Relaxed structures from a DFT study of interstitial F in Ga2O3 (R-3c)

They can include metastable forms and reference structures, such as a clean host or a free molecule. Learned potentials proposed many of the starting structures, and made any amorphous part.

A periodic cell (FGa32O48, charge +2, atomic moments summing to 0.9 μB), relaxed in r2SCAN:
81
Lattice="-4.9855 -8.6352 0 -9.971 0 0 -4.9855 -2.8784 -8.9624" pbc="T T T"
Ga -9.981 -8.693 -8.688
Ga -12.454 -4.385 -8.668
Ga -14.948 -8.665 -8.597
Ga -7.47 -4.38 -8.635
O -13.979 -10.136 -7.865
O -14.171 -7.104 -7.852
O -9.217 -7.127 -7.857
O -6.467 -5.803 -7.866
O -14.179 -4.501 -7.86
O -9.218 -4.488 -7.863
O -11.69 -2.803 -7.875
O -6.723 -2.794 -7.866
O -8.993 -10.121 -7.839
O -16.699 -8.825 -7.835
O -11.693 -8.819 -7.832
O -11.465 -5.814 -7.84
Ga -7.469 -7.235 -7.11
Ga -4.978 -2.948 -7.076
Ga -12.445 -7.242 -7.019
Ga -9.975 -2.935 -7.01
Ga -12.473 -10.149 -6.465
Ga -14.916 -5.822 -6.457
Ga -17.442 -10.133 -6.426
Ga -9.947 -5.791 -6.443
O -15.863 -7.304 -5.678
O -8.168 -5.924 -5.702
O -5.76 -4.284 -5.66
O -15.706 -10.26 -5.614
O -10.727 -10.337 -5.615
O -13.16 -8.573 -5.605
O -8.254 -8.56 -5.591
O -10.915 -7.221 -5.578
O -13.194 -5.95 -5.606
O -10.709 -4.245 -5.597
O -13.442 -2.947 -5.612
O -8.46 -2.926 -5.62
Ga -10.053 -8.756 -4.979
Ga -14.884 -8.721 -4.795
Ga -12.439 -4.381 -4.79
Ga -7.503 -4.363 -4.803
Ga -7.269 -7.227 -4.361
Ga -5.024 -3.113 -4.292
Ga -12.442 -7.239 -4.173
Ga -9.976 -2.909 -4.205
O -9.031 -6.773 -3.499
O -11.422 -8.719 -3.385
O -6.498 -8.683 -3.382
O -14.184 -7.385 -3.375
O -6.686 -5.671 -3.408
O -3.997 -4.406 -3.376
O -6.702 -3.073 -3.392
O -11.705 -3.047 -3.356
O -9.205 -1.351 -3.374
O -11.706 -5.66 -3.346
O -8.985 -4.303 -3.349
F -4.189 -1.653 -3.333
O -9.151 -8.098 -3.236
Ga -7.475 -1.519 -2.571
Ga -4.979 -5.827 -2.534
Ga -2.388 -1.486 -2.466
Ga -10.061 -5.57 -2.398
Ga -14.914 -8.669 -1.957
Ga -7.459 -4.358 -1.956
Ga -12.525 -4.344 -1.95
Ga -10.105 -8.669 -1.637
O -13.17 -8.805 -1.147
O -8.266 -8.831 -1.124
O -5.747 -7.123 -1.138
O -10.747 -7.034 -1.119
O -13.456 -5.804 -1.122
O -8.467 -5.781 -1.109
O -5.737 -4.508 -1.137
O -10.79 -4.441 -1.061
O -8.229 -2.792 -1.139
O -3.248 -2.778 -1.115
O -5.976 -1.555 -1.13
O -10.924 -1.45 -1.112
Ga -12.493 -7.225 -0.273
Ga -7.473 -7.236 -0.306
Ga -4.976 -2.967 -0.28
Ga -9.95 -2.897 -0.301

A periodic cell (FGa76O114, charge -1), relaxed in r2SCAN:
191
Lattice="7.4783 10.0743 4.4812 12.4638 -1.4392 -4.4812 -4.9855 11.5135 -4.4812" pbc="T T T"
O 8.232 8.514 -7.847
O 5.737 10.157 -7.83
O 8.476 11.501 -7.843
Ga 7.477 10.074 -7.011
Ga 7.48 7.196 -6.426
Ga 5.004 11.503 -6.403
Ga 9.97 11.513 -6.427
O 9.117 4.583 -5.723
O 11.484 5.749 -5.599
O 6.479 5.768 -5.599
O 4.222 7.072 -5.6
O 9.221 7.112 -5.611
O 1.736 8.768 -5.6
O 6.723 8.758 -5.592
O 11.713 8.766 -5.602
O 4.004 10.073 -5.596
O 8.997 10.08 -5.596
O 1.737 11.385 -5.6
O 6.736 11.354 -5.559
O 11.708 11.385 -5.6
O 4.228 13.08 -5.596
O 9.214 13.083 -5.599
O 6.5 14.394 -5.594
O 11.481 14.391 -5.599
O 9.218 15.702 -5.595
Ga 7.469 4.323 -4.756
Ga 12.474 4.319 -4.753
Ga 0 8.638 -4.776
Ga 4.988 8.635 -4.773
Ga 9.977 8.647 -4.771
Ga 2.492 12.957 -4.779
Ga 7.476 12.953 -4.777
Ga 12.465 12.954 -4.777
Ga 9.971 17.274 -4.775
F 9.97 2.878 -4.482
Ga 12.471 1.43 -4.207
Ga 4.977 5.767 -4.188
Ga 9.973 5.765 -4.208
Ga -2.498 10.075 -4.187
Ga 2.491 10.076 -4.185
Ga 7.482 10.073 -4.177
Ga 12.465 10.072 -4.188
Ga 4.985 14.393 -4.206
Ga 9.972 14.392 -4.185
Ga 12.46 18.696 -4.188
O 8.459 0.005 -3.363
O 13.214 3.003 -3.361
O 3.247 5.638 -3.362
O 8.24 5.624 -3.363
O 0.756 7.328 -3.36
O 5.744 7.331 -3.357
O 10.727 7.346 -3.361
O -1.511 8.639 -3.365
O 3.473 8.636 -3.36
O 8.458 8.638 -3.351
O 13.438 8.63 -3.367
O 0.757 9.943 -3.36
O 5.741 9.945 -3.355
O 10.729 9.956 -3.36
O -1.73 11.637 -3.359
O 3.249 11.642 -3.36
O 8.239 11.645 -3.352
O 13.217 11.643 -3.366
O 0.978 12.949 -3.353
O 5.964 12.954 -3.359
O 10.955 12.955 -3.362
O -1.735 14.262 -3.351
O 3.25 14.265 -3.36
O 8.236 14.266 -3.359
O 13.221 14.262 -3.361
O 5.742 15.96 -3.359
O 10.727 15.961 -3.361
O 15.699 15.993 -3.401
O 8.46 17.27 -3.355
O 13.438 17.264 -3.362
O 10.722 18.58 -3.358
O 5.928 4.345 -3.35
O 13.263 5.646 -3.348
O 10.824 1.173 -3.24
O 8.067 2.993 -3.241
O 11.022 4.469 -3.24
Ga 9.971 2.878 -2.594
Ga -2.51 7.206 -2.56
Ga 14.956 11.493 -2.561
Ga 4.986 2.88 -2.532
Ga 14.948 2.879 -2.536
Ga 2.494 7.198 -2.53
Ga 7.484 7.187 -2.537
Ga 12.463 7.194 -2.532
Ga 0.004 11.51 -2.532
Ga 4.985 11.515 -2.533
Ga 9.972 11.521 -2.533
Ga 2.495 15.831 -2.531
Ga 7.476 15.831 -2.53
Ga 12.462 15.83 -2.533
Ga 9.975 20.156 -2.538
Ga 4.985 0 -1.946
Ga 2.493 4.318 -1.946
Ga 7.459 4.306 -1.921
Ga 12.463 4.339 -1.919
Ga -0.005 8.628 -1.942
Ga 4.992 8.636 -1.946
Ga 9.971 8.637 -1.946
Ga 14.955 8.636 -1.947
Ga 2.495 12.955 -1.949
Ga 7.476 12.956 -1.947
Ga 12.471 12.951 -1.945
Ga 17.449 12.954 -1.891
Ga -0.001 17.265 -1.946
Ga 4.985 17.269 -1.948
Ga 9.968 17.275 -1.947
O -0.589 4.202 -1.24
O 16.399 11.361 -1.241
O 4.231 1.56 -1.116
O 1.55 2.85 -1.13
O 6.463 2.882 -1.078
O 4.223 4.19 -1.111
O 9.212 4.19 -1.114
O 1.755 5.896 -1.116
O 6.72 5.888 -1.115
O 11.726 5.913 -1.077
O 16.692 5.877 -1.12
O 4.014 7.2 -1.118
O 8.991 7.195 -1.119
O 13.98 7.2 -1.112
O 1.738 8.508 -1.127
O 6.726 8.504 -1.119
O 11.699 8.506 -1.116
O 16.692 8.483 -1.118
O 4.232 10.2 -1.127
O 9.214 10.204 -1.119
O 14.156 10.185 -1.131
O 1.513 11.514 -1.125
O 6.5 11.514 -1.12
O 11.48 11.518 -1.122
O 4.229 12.826 -1.121
O 9.215 12.824 -1.124
O 14.205 12.825 -1.12
O 1.736 14.52 -1.12
O 6.721 14.522 -1.119
O 11.704 14.521 -1.128
O 4.007 15.832 -1.12
O 8.993 15.837 -1.126
O 1.732 17.141 -1.126
O 6.721 17.145 -1.119
O 4.228 18.84 -1.125
O 6.497 20.15 -1.119
Ga 2.501 1.427 -0.292
Ga 4.983 5.753 -0.292
Ga 9.973 5.755 -0.296
Ga 2.494 10.07 -0.301
Ga 7.478 10.074 -0.296
Ga 12.45 10.071 -0.291
Ga 17.447 10.062 -0.275
Ga 4.986 14.394 -0.275
Ga 9.974 14.395 -0.301
Ga 2.489 18.713 -0.301
Ga 4.98 2.876 0.305
Ga 2.506 7.197 0.296
Ga 7.479 7.195 0.295
Ga 12.464 7.199 0.305
Ga 4.982 11.518 0.298
Ga 9.974 11.518 0.294
Ga 14.948 11.51 0.273
Ga 2.497 15.835 0.299
Ga 7.479 15.832 0.299
O 5.742 4.448 1.127
O 3.477 5.752 1.124
O 8.456 5.757 1.122
O 5.743 7.067 1.121
O 10.724 7.071 1.129
O 3.258 8.763 1.119
O 8.231 8.766 1.119
O 13.217 8.762 1.13
O 5.966 10.076 1.119
O 10.942 10.071 1.121
O 3.23 11.357 1.08
O 8.237 11.383 1.115
O 13.201 11.375 1.119
O 5.745 13.083 1.114
O 10.734 13.082 1.115
O 3.471 14.391 1.114
O 8.492 14.391 1.081
O 5.743 15.706 1.114
Ga 4.988 8.635 1.947
Ga 9.964 8.635 1.948
Ga 7.498 12.965 1.921
Ga 7.475 10.082 2.535
O 6.5 8.633 3.353
O 9.211 9.939 3.359
O 6.716 11.645 3.362

A periodic cell (FGa76O114, charge +1), relaxed in r2SCAN:
191
Lattice="7.4783 10.0743 4.4812 12.4638 -1.4392 -4.4812 -4.9855 11.5135 -4.4812" pbc="T T T"
O 8.483 11.469 -7.894
O 8.278 8.474 -7.845
O 5.682 10.212 -7.846
Ga 7.412 9.981 -7.24
Ga 4.794 11.548 -6.528
Ga 10.018 11.601 -6.526
Ga 7.488 7.16 -6.4
F 9.338 9.909 -5.72
O 9.213 4.438 -5.597
O 6.493 5.735 -5.6
O 11.491 5.745 -5.6
O 9.235 7.048 -5.589
O 4.228 7.058 -5.609
O 6.733 8.71 -5.598
O 11.758 8.734 -5.592
O 1.729 8.756 -5.608
O 3.975 10.06 -5.625
O 7.477 11.011 -5.643
O 1.726 11.385 -5.605
O 11.697 11.388 -5.617
O 4.171 13.126 -5.614
O 9.21 13.082 -5.596
O 6.491 14.443 -5.572
O 11.482 14.393 -5.603
O 9.213 15.701 -5.601
O 6.269 11.765 -5.367
Ga 7.472 4.304 -4.774
Ga 12.47 4.305 -4.781
Ga 0.004 8.635 -4.777
Ga 4.982 8.628 -4.805
Ga 2.462 12.963 -4.766
Ga 12.468 12.951 -4.781
Ga 9.964 17.267 -4.777
Ga 10.103 8.492 -4.686
Ga 7.511 13.092 -4.666
Ga 12.456 1.434 -4.197
Ga 9.969 5.701 -4.187
Ga 4.986 5.759 -4.186
Ga -2.455 10.071 -4.209
Ga 2.495 10.078 -4.191
Ga 12.475 10.078 -4.188
Ga 4.962 14.415 -4.169
Ga 10.007 14.407 -4.183
Ga 12.435 18.684 -4.21
Ga 7.455 9.989 -4.011
O 8.396 -0.018 -3.403
O 10.702 1.307 -3.387
O 8.229 3.003 -3.367
O 13.212 2.995 -3.359
O 5.964 4.319 -3.362
O 10.958 4.298 -3.36
O 3.253 5.628 -3.362
O 8.234 5.618 -3.361
O 13.224 5.616 -3.356
O 0.765 7.324 -3.358
O 5.748 7.329 -3.362
O -1.502 8.633 -3.359
O 3.48 8.633 -3.376
O 8.503 8.601 -3.379
O 13.443 8.63 -3.359
O 0.765 9.943 -3.366
O 10.73 9.923 -3.363
O 5.714 9.958 -3.356
O 13.215 11.646 -3.371
O -1.709 11.66 -3.401
O 3.249 11.653 -3.367
O 10.948 12.946 -3.365
O 0.971 12.961 -3.363
O -1.748 14.301 -3.386
O 3.233 14.271 -3.354
O 13.214 14.263 -3.364
O 10.738 15.969 -3.364
O 8.457 17.268 -3.357
O 13.451 17.277 -3.366
O 10.713 18.572 -3.37
O 10.741 7.265 -3.321
O 8.21 11.639 -3.323
O 8.273 14.287 -3.325
O 5.739 15.976 -3.348
O 15.713 15.96 -3.35
O 5.952 13.053 -3.238
Ga 4.98 2.887 -2.542
Ga 9.968 2.883 -2.528
Ga 14.949 2.915 -2.537
Ga -2.483 7.192 -2.536
Ga 2.505 7.195 -2.539
Ga 7.475 7.167 -2.523
Ga 12.487 7.185 -2.517
Ga 0.007 11.508 -2.539
Ga 9.969 11.512 -2.531
Ga 14.949 11.514 -2.549
Ga 4.976 11.551 -2.524
Ga 2.489 15.836 -2.531
Ga 7.472 15.846 -2.511
Ga 12.47 15.834 -2.536
Ga 9.923 20.117 -2.537
Ga 4.981 0.004 -1.954
Ga 0.026 8.612 -1.956
Ga 14.95 8.637 -1.953
Ga 12.453 12.957 -1.952
Ga 17.449 12.953 -1.951
Ga 0.001 17.267 -1.952
Ga 2.49 4.321 -1.95
Ga 7.472 4.31 -1.947
Ga 12.458 4.33 -1.945
Ga 4.974 8.633 -1.948
Ga 9.985 8.631 -1.899
Ga 2.485 12.959 -1.944
Ga 7.465 12.961 -1.878
Ga 4.982 17.267 -1.943
Ga 9.969 17.26 -1.944
O 4.227 1.576 -1.136
O 1.504 2.877 -1.132
O 6.48 2.886 -1.121
O -0.758 4.178 -1.122
O 4.223 4.193 -1.124
O 9.208 4.2 -1.119
O 1.74 5.885 -1.119
O 6.721 5.885 -1.121
O 11.71 5.892 -1.109
O 16.689 5.884 -1.127
O 4.008 7.194 -1.123
O 8.986 7.196 -1.117
O 13.976 7.196 -1.118
O 1.753 8.501 -1.123
O 6.725 8.51 -1.141
O 11.713 8.503 -1.115
O 16.689 8.501 -1.131
O 4.227 10.208 -1.125
O 9.207 10.198 -1.124
O 14.187 10.206 -1.134
O 1.511 11.519 -1.121
O 6.49 11.508 -1.102
O 11.473 11.51 -1.131
O 16.453 11.518 -1.135
O 4.213 12.825 -1.101
O 9.214 12.823 -1.108
O 14.189 12.82 -1.128
O 1.734 14.525 -1.119
O 6.729 14.542 -1.085
O 11.703 14.522 -1.124
O 4 15.834 -1.113
O 8.993 15.835 -1.111
O 1.733 17.138 -1.121
O 6.719 17.147 -1.115
O 4.231 18.837 -1.121
O 6.5 20.145 -1.13
Ga 2.492 1.428 -0.355
Ga 17.434 10.086 -0.352
Ga 4.982 5.755 -0.299
Ga 9.97 5.755 -0.287
Ga 2.495 10.075 -0.297
Ga 7.473 10.068 -0.285
Ga 12.46 10.077 -0.3
Ga 4.978 14.395 -0.291
Ga 9.974 14.396 -0.289
Ga 2.496 18.692 -0.302
Ga 4.981 2.893 0.285
Ga 2.49 7.2 0.29
Ga 7.473 7.187 0.293
Ga 12.457 7.186 0.302
Ga 4.977 11.514 0.297
Ga 9.972 11.517 0.294
Ga 14.926 11.527 0.274
Ga 2.49 15.831 0.3
Ga 7.479 15.834 0.306
O 5.737 4.454 1.12
O 3.474 5.769 1.118
O 8.455 5.758 1.123
O 5.742 7.07 1.119
O 10.719 7.07 1.116
O 3.246 8.766 1.117
O 8.228 8.758 1.111
O 13.198 8.761 1.116
O 5.96 10.069 1.121
O 10.943 10.074 1.114
O 3.244 11.381 1.122
O 8.232 11.381 1.117
O 13.203 11.387 1.111
O 5.739 13.077 1.125
O 10.724 13.084 1.119
O 3.471 14.394 1.121
O 8.461 14.394 1.125
O 5.74 15.7 1.128
Ga 4.98 8.631 1.937
Ga 9.966 8.633 1.934
Ga 7.477 12.954 1.94
Ga 7.474 10.065 2.511
O 9.21 9.931 3.341
O 6.503 8.638 3.376
O 6.721 11.629 3.36

A periodic cell (FGa76O114, charge +3), relaxed in r2SCAN:
191
Lattice="7.4783 10.0743 4.4812 12.4638 -1.4392 -4.4812 -4.9855 11.5135 -4.4812" pbc="T T T"
O 8.255 8.507 -7.837
O 5.749 10.216 -7.825
O 8.463 11.515 -7.836
Ga 7.495 10.073 -7.008
Ga 7.503 7.195 -6.417
Ga 5.007 11.514 -6.415
Ga 9.956 11.531 -6.427
O 9.199 4.446 -5.596
O 11.466 5.734 -5.599
O 6.489 5.78 -5.588
O 4.208 7.11 -5.568
O 9.238 7.067 -5.596
O 1.724 8.762 -5.609
O 6.76 8.767 -5.603
O 11.714 8.791 -5.602
O 4.019 10.054 -5.608
O 9.006 10.085 -5.594
O 1.75 11.394 -5.611
O 6.732 11.381 -5.594
O 11.711 11.442 -5.626
O 4.209 13.046 -5.574
O 9.213 13.094 -5.597
O 6.489 14.379 -5.605
O 11.478 14.417 -5.588
O 9.219 15.699 -5.59
Ga 7.469 4.349 -4.762
Ga 12.433 4.295 -4.772
Ga -0.015 8.582 -4.784
Ga 5.049 8.641 -4.786
Ga 9.982 8.644 -4.773
Ga 2.459 12.998 -4.797
Ga 7.482 12.95 -4.772
Ga 12.464 13.013 -4.757
Ga 10.014 17.215 -4.752
Ga 2.499 10.071 -4.341
Ga 12.416 10.194 -4.283
Ga 12.485 1.443 -4.18
Ga 4.975 5.756 -4.18
Ga 9.974 5.763 -4.185
Ga -2.481 10.081 -4.183
Ga 7.508 10.076 -4.185
Ga 4.99 14.388 -4.188
Ga 9.958 14.39 -4.173
Ga 12.508 18.699 -4.123
O 8.451 -0.013 -3.387
O 10.728 1.315 -3.353
O 13.222 3.024 -3.359
O 5.964 4.331 -3.357
O 10.962 4.33 -3.351
O 3.236 5.616 -3.366
O 8.241 5.635 -3.361
O 13.247 5.661 -3.362
O 0.73 7.323 -3.378
O 5.726 7.338 -3.356
O 10.769 7.334 -3.362
O -1.488 8.638 -3.354
O 8.48 8.63 -3.357
O 14.848 8.865 -3.358
O 5.752 9.916 -3.378
O 10.742 9.957 -3.364
O -1.734 11.649 -3.363
O 8.235 11.644 -3.352
O 13.187 11.698 -3.356
O 0.998 12.974 -3.398
O 5.971 12.95 -3.366
O 3.249 14.24 -3.359
O -1.741 14.263 -3.356
O 8.228 14.26 -3.354
O 5.745 15.954 -3.365
O 15.726 15.968 -3.356
O 10.729 18.612 -3.403
O 8.24 3.022 -3.343
O 13.369 8.874 -3.252
O 10.934 12.969 -3.343
O 13.22 14.288 -3.349
O 10.733 15.973 -3.341
O 8.473 17.264 -3.343
O 13.468 17.275 -3.328
O 3.37 8.719 -3.213
O 0.88 9.976 -3.234
O 3.23 11.508 -3.231
Ga 2.456 7.144 -2.568
Ga 5.045 11.503 -2.573
Ga -0.015 11.566 -2.582
Ga 9.97 20.15 -2.558
Ga 4.978 2.896 -2.527
Ga 9.976 2.891 -2.527
Ga 14.966 2.877 -2.528
Ga 12.444 7.14 -2.47
Ga -2.497 7.178 -2.535
Ga 7.498 7.194 -2.536
Ga 9.964 11.51 -2.526
Ga 2.496 15.847 -2.534
Ga 7.472 15.821 -2.528
Ga 12.477 15.845 -2.519
Ga 14.869 11.657 -2.441
Ga 4.974 0.015 -1.928
Ga 2.482 4.286 -1.948
Ga 7.478 4.33 -1.944
Ga 12.473 4.292 -1.936
Ga -0.071 8.615 -1.928
Ga 5.036 8.574 -1.929
Ga 9.985 8.634 -1.946
Ga 2.506 13.032 -1.944
Ga 7.486 12.953 -1.939
Ga 12.405 12.985 -1.937
Ga 17.43 12.951 -1.937
Ga 0.013 17.265 -1.942
Ga 4.981 17.255 -1.946
Ga 9.963 17.25 -1.932
Ga 2.481 10.07 -1.607
Ga 14.972 8.648 -1.322
O 1.491 11.582 -1.165
O 4.228 1.577 -1.111
O 1.502 2.872 -1.112
O 6.488 2.904 -1.133
O -0.777 4.172 -1.119
O 4.22 4.188 -1.12
O 9.215 4.174 -1.117
O 1.701 5.866 -1.143
O 6.727 5.895 -1.126
O 11.729 5.869 -1.097
O 16.748 5.895 -1.076
O 13.989 7.143 -1.124
O 3.99 7.167 -1.131
O 9.015 7.185 -1.12
O 1.681 8.479 -1.095
O 6.749 8.494 -1.117
O 11.731 8.486 -1.119
O 16.763 8.537 -1.137
O 4.263 10.155 -1.103
O 9.229 10.196 -1.113
O 14.164 10.259 -1.061
O 6.502 11.488 -1.134
O 11.469 11.524 -1.104
O 16.433 11.518 -1.11
O 4.235 12.805 -1.121
O 9.208 12.816 -1.105
O 14.148 12.854 -1.075
O 6.713 14.503 -1.11
O 1.731 14.555 -1.116
O 11.691 14.553 -1.113
O 4.003 15.818 -1.121
O 8.978 15.824 -1.112
O 6.709 17.114 -1.124
O 1.752 17.157 -1.111
O 4.255 18.84 -1.115
O 6.546 20.146 -1.086
Ga 2.497 1.449 -0.289
Ga 4.996 5.745 -0.286
Ga 9.974 5.738 -0.291
Ga 7.497 10.06 -0.289
Ga 12.403 10.091 -0.262
Ga 17.492 10.127 -0.269
Ga 4.979 14.381 -0.286
Ga 9.954 14.387 -0.289
Ga 2.526 18.709 -0.278
Ga 2.47 7.101 0.216
Ga 4.996 11.481 0.222
Ga 4.971 2.898 0.292
Ga 7.505 7.181 0.287
Ga 9.958 11.519 0.305
Ga 7.459 15.804 0.294
Ga 2.494 15.851 0.294
Ga 12.443 7.165 0.353
Ga 14.945 11.55 0.365
O 3.066 11.589 1.005
O 5.749 4.445 1.124
O 3.48 5.731 1.114
O 8.475 5.745 1.118
O 5.787 7.038 1.132
O 10.722 7.062 1.137
O 8.226 8.766 1.131
O 13.241 8.751 1.089
O 5.924 10.065 1.115
O 10.95 10.064 1.132
O 8.218 11.376 1.125
O 5.692 13.038 1.126
O 10.719 13.08 1.127
O 3.453 14.404 1.132
O 8.442 14.377 1.126
O 5.729 15.68 1.125
F 3.447 8.404 1.188
O 13.206 11.383 1.154
Ga 7.447 12.951 1.944
Ga 5.142 8.586 2.024
Ga 9.963 8.624 1.958
Ga 7.52 10.102 2.547
O 6.543 8.663 3.401
O 9.246 9.944 3.361
O 6.733 11.646 3.367

A periodic cell (FGa76O114, atomic moments summing to 0.9 μB), relaxed in r2SCAN:
191
Lattice="7.4783 10.0743 4.4812 12.4638 -1.4392 -4.4812 -4.9855 11.5135 -4.4812" pbc="T T T"
O 8.461 11.511 -7.854
O 8.233 8.501 -7.837
O 5.735 10.201 -7.848
Ga 7.474 10.078 -7.027
Ga 7.48 7.191 -6.415
Ga 4.961 11.508 -6.411
Ga 9.967 11.519 -6.432
O 9.145 4.481 -5.636
O 11.467 5.745 -5.59
O 6.493 5.757 -5.59
O 4.23 7.068 -5.602
O 9.218 7.068 -5.594
O 1.737 8.766 -5.601
O 6.72 8.768 -5.606
O 11.703 8.761 -5.607
O 4 10.069 -5.606
O 8.983 10.079 -5.608
O 1.743 11.386 -5.608
O 6.712 11.395 -5.619
O 11.704 11.382 -5.603
O 4.231 13.092 -5.604
O 9.209 13.087 -5.611
O 6.492 14.411 -5.59
O 11.48 14.388 -5.597
O 9.217 15.704 -5.602
Ga 12.474 4.321 -4.756
Ga 0.001 8.64 -4.777
Ga 4.985 8.635 -4.774
Ga 9.969 8.648 -4.776
Ga 2.491 12.955 -4.777
Ga 7.474 12.962 -4.785
Ga 12.464 12.95 -4.778
Ga 9.976 17.273 -4.776
Ga 7.433 4.313 -4.709
F 9.975 2.87 -4.472
Ga 12.509 1.442 -4.252
Ga 4.966 5.77 -4.185
Ga 9.98 5.795 -4.159
Ga -2.497 10.07 -4.187
Ga 2.488 10.071 -4.189
Ga 7.477 10.075 -4.194
Ga 12.461 10.07 -4.191
Ga 4.987 14.398 -4.17
Ga 9.976 14.392 -4.188
Ga 12.467 18.693 -4.187
O 8.473 0.01 -3.372
O 13.208 3.012 -3.373
O 3.243 5.637 -3.362
O 13.247 5.647 -3.354
O 0.75 7.324 -3.355
O 5.744 7.331 -3.36
O 10.734 7.358 -3.352
O -1.511 8.635 -3.357
O 3.473 8.634 -3.365
O 8.455 8.637 -3.364
O 13.439 8.632 -3.365
O 0.753 9.942 -3.365
O 5.742 9.947 -3.374
O 10.723 9.955 -3.369
O -1.739 11.637 -3.362
O 3.248 11.641 -3.372
O 8.231 11.645 -3.376
O 13.219 11.638 -3.363
O 0.979 12.946 -3.353
O 5.965 12.951 -3.364
O 10.956 12.953 -3.366
O -1.738 14.262 -3.354
O 3.248 14.262 -3.356
O 8.236 14.263 -3.368
O 13.227 14.254 -3.354
O 10.733 15.961 -3.363
O 8.467 17.272 -3.355
O 13.45 17.263 -3.354
O 10.732 18.582 -3.358
O 10.798 1.273 -3.321
O 5.921 4.344 -3.339
O 8.237 5.622 -3.35
O 5.746 15.966 -3.349
O 15.72 15.951 -3.345
O 8.079 2.998 -3.223
O 11.003 4.471 -3.222
Ga 14.953 11.484 -2.566
Ga 4.978 2.874 -2.528
Ga 14.946 2.881 -2.541
Ga 9.945 2.955 -2.501
Ga -2.476 7.195 -2.547
Ga 2.49 7.198 -2.531
Ga 7.48 7.197 -2.533
Ga 12.469 7.202 -2.523
Ga -0.001 11.509 -2.534
Ga 4.982 11.509 -2.543
Ga 9.968 11.52 -2.544
Ga 2.496 15.831 -2.524
Ga 7.488 15.831 -2.532
Ga 12.466 15.822 -2.531
Ga 9.97 20.151 -2.543
Ga 14.95 8.633 -1.953
Ga 2.487 12.947 -1.951
Ga 7.476 12.949 -1.956
Ga 17.474 12.885 -1.969
Ga 4.988 -0.002 -1.948
Ga 2.498 4.324 -1.949
Ga 7.44 4.316 -1.894
Ga 12.467 4.351 -1.916
Ga -0.002 8.63 -1.943
Ga 4.988 8.629 -1.949
Ga 9.972 8.641 -1.945
Ga 12.474 12.946 -1.943
Ga 0.003 17.261 -1.936
Ga 4.989 17.271 -1.941
Ga 9.974 17.272 -1.949
O -0.602 4.198 -1.254
O 16.417 11.363 -1.258
O 4.233 1.558 -1.117
O 1.555 2.851 -1.139
O 6.462 2.88 -1.073
O 4.221 4.189 -1.11
O 9.196 4.204 -1.086
O 1.746 5.893 -1.119
O 6.712 5.894 -1.108
O 11.724 5.918 -1.073
O 16.699 5.874 -1.113
O 4.008 7.197 -1.119
O 8.989 7.198 -1.12
O 13.982 7.199 -1.114
O 1.734 8.508 -1.128
O 6.723 8.504 -1.121
O 11.701 8.509 -1.114
O 16.686 8.473 -1.129
O 4.233 10.198 -1.137
O 9.214 10.205 -1.127
O 14.171 10.185 -1.123
O 1.506 11.508 -1.128
O 6.5 11.507 -1.13
O 11.48 11.514 -1.125
O 4.229 12.819 -1.132
O 9.215 12.819 -1.135
O 14.211 12.818 -1.107
O 1.739 14.517 -1.115
O 6.725 14.521 -1.128
O 11.707 14.518 -1.128
O 4.007 15.831 -1.118
O 8.993 15.836 -1.13
O 1.741 17.136 -1.106
O 6.723 17.142 -1.111
O 4.228 18.834 -1.109
O 6.495 20.15 -1.117
Ga 2.51 1.419 -0.298
Ga 4.974 5.756 -0.282
Ga 9.975 5.772 -0.281
Ga 17.438 10.036 -0.321
Ga 2.493 10.069 -0.303
Ga 7.481 10.072 -0.302
Ga 12.452 10.07 -0.294
Ga 4.988 14.388 -0.309
Ga 9.971 14.39 -0.306
Ga 2.494 18.708 -0.288
Ga 4.982 2.879 0.31
Ga 2.5 7.196 0.295
Ga 7.474 7.195 0.301
Ga 12.466 7.197 0.307
Ga 4.982 11.503 0.279
Ga 9.98 11.515 0.285
Ga 14.943 11.51 0.279
Ga 2.501 15.822 0.306
Ga 7.48 15.833 0.293
O 5.741 4.45 1.137
O 3.474 5.754 1.126
O 8.457 5.761 1.13
O 5.741 7.064 1.127
O 10.724 7.071 1.137
O 3.253 8.759 1.114
O 8.231 8.765 1.119
O 13.22 8.762 1.129
O 5.966 10.073 1.119
O 10.945 10.071 1.118
O 3.233 11.353 1.074
O 8.242 11.378 1.11
O 13.207 11.376 1.123
O 5.759 13.069 1.09
O 10.733 13.082 1.113
O 3.481 14.375 1.112
O 8.492 14.392 1.073
O 5.74 15.693 1.121
Ga 4.984 8.63 1.944
Ga 9.964 8.64 1.949
Ga 7.514 12.96 1.896
Ga 7.474 10.076 2.529
O 6.501 8.633 3.363
O 9.208 9.936 3.359
O 6.717 11.648 3.353
